Monoclinic FeRuSiP from first principles

This crystal was modelled from Fe2SiP (Pmc21) by making a 1 + 1 superlattice of Fe and Ru (001) planes (on the ordered crystal's own axes).

The geometry is from PBEsol (VASP, 450 eV cutoff) under symmetry constraints. Single-point runs followed with r2SCAN (GPAW). Values from the machine-learned potential SevenNet-l3i5 follow a separate relaxation.

Computing times, on virtual CPUs of a shared server
Method | k-points | One run
PBEsol (VASP) | 13×7×7 | not given
r2SCAN (GPAW) | 13×7×7 | 14 min on 8 CPUs
SevenNet-l3i5 | n/a | under 1 s on 1 CPU
One run is the wall time to compute the 8-atom cell from scratch, at fixed geometry with those k-points, plus any analysis of its bands, orbitals and charges, which differs between methods.

The density of states is a broadened average over interpolated bands, and can be 20% or more from the value at the Fermi level itself. The formation energy's elemental references include orthorhombic P. The spins were started parallel, and another order may lie lower.

Monoclinic, Pm (No. 6), with a = 5.438 Å, b = 2.945 Å, c = 6.082 Å, β = 90.6°
Si 1a (0.297, 0, 0.193), 1a (0.826, 0, 0.812)
P 1b (0.702, 1/2, 0.303), 1b (0.174, 1/2, 0.690)
Ru 1b (0.503, 1/2, 0.947), 1a (0.500, 0, 0.545)
Fe 1b (0.002, 1/2, 0.055), 1a (0.997, 0, 0.455)

At 0 K, SevenNet-l3i5 finds no imaginary vibration in a supercell of 16 atoms.

Property | Method and value
Formation energy (eV/atom) | PBEsol gives −0.627, SevenNet-l3i5 gives −0.588
Spin moment per atom (μB) | PBEsol gives 0.10, r2SCAN gives 0.22
Volume per atom (Å³) | PBEsol gives 12.17, SevenNet-l3i5 gives 12.51
Bulk modulus (GPa) | SevenNet-l3i5 gives 221
Density of states within 0.4 eV of E_F (states/eV per atom) | PBEsol gives 0.59, r2SCAN gives 0.44

It has no band gap in PBEsol, and the states at the Fermi level are mainly Fe d and Ru d.